Relaxed structures: Zr4WGe3

In Zr4WGe3, every W atom was replaced by V or Ta. Each began in the structure of Zr4WGe3, and the atoms and the lattice relaxed within its symmetry.

Zr4WGe3 (I4/mcm), relaxed in vdW-DF3-opt1 (Quantum ESPRESSO):
{"group": "I4/mcm", "cell": {"a": 10.472, "c": 5.271}, "sites": [["Ge", "4a", 0, 0, 0.25], ["Ge", "8h", 0.1558, 0.3442, 0.5], ["W", "4b", 0, 0.5, 0.25], ["Zr", "16k", 0.0794, 0.2206, 0]]}

Zr4VGe3 (I4/mcm), relaxed in PBEsol (GPAW):
{"group": "I4/mcm", "cell": {"a": 10.467, "c": 5.188}, "sites": [["Ge", "4a", 0, 0, 0.25], ["Ge", "8h", 0.1505, 0.3495, 0.5], ["V", "4b", 0, 0.5, 0.25], ["Zr", "16k", 0.0825, 0.2196, 0]]}

Zr4VGe3 (I4/mcm), relaxed in vdW-DF3-opt1 (Quantum ESPRESSO):
{"group": "I4/mcm", "cell": {"a": 10.478, "c": 5.191}, "sites": [["Ge", "4a", 0, 0, 0.25], ["Ge", "8h", 0.1501, 0.3499, 0.5], ["V", "4b", 0, 0.5, 0.25], ["Zr", "16k", 0.0826, 0.2195, 0]]}

Zr4VGe3 (I4/mcm), relaxed in HSE06 (our DFT code):
{"group": "I4/mcm", "cell": {"a": 10.509, "c": 5.241}, "sites": [["Ge", "4a", 0, 0, 0.25], ["Ge", "8h", 0.1496, 0.3504, 0.5], ["V", "4b", 0, 0.5, 0.25], ["Zr", "16k", 0.0829, 0.2191, 0]]}

Zr4TaGe3 (I4/mcm), relaxed in PBEsol (GPAW):
{"group": "I4/mcm", "cell": {"a": 10.545, "c": 5.297}, "sites": [["Ge", "4a", 0, 0, 0.25], ["Ge", "8h", 0.1576, 0.3424, 0.5], ["Ta", "4b", 0, 0.5, 0.25], ["Zr", "16k", 0.0802, 0.2187, 0]]}

Zr4TaGe3 (I4/mcm), relaxed in vdW-DF3-opt1 (Quantum ESPRESSO):
{"group": "I4/mcm", "cell": {"a": 10.557, "c": 5.304}, "sites": [["Ge", "4a", 0, 0, 0.25], ["Ge", "8h", 0.1574, 0.3426, 0.5], ["Ta", "4b", 0, 0.5, 0.25], ["Zr", "16k", 0.0803, 0.2186, 0]]}

Zr4TaGe3 (I4/mcm), relaxed in HSE06 (our DFT code):
{"group": "I4/mcm", "cell": {"a": 10.588, "c": 5.365}, "sites": [["Ge", "4a", 0, 0, 0.25], ["Ge", "8h", 0.1568, 0.3432, 0.5], ["Ta", "4b", 0, 0.5, 0.25], ["Zr", "16k", 0.0804, 0.2187, 0]]}
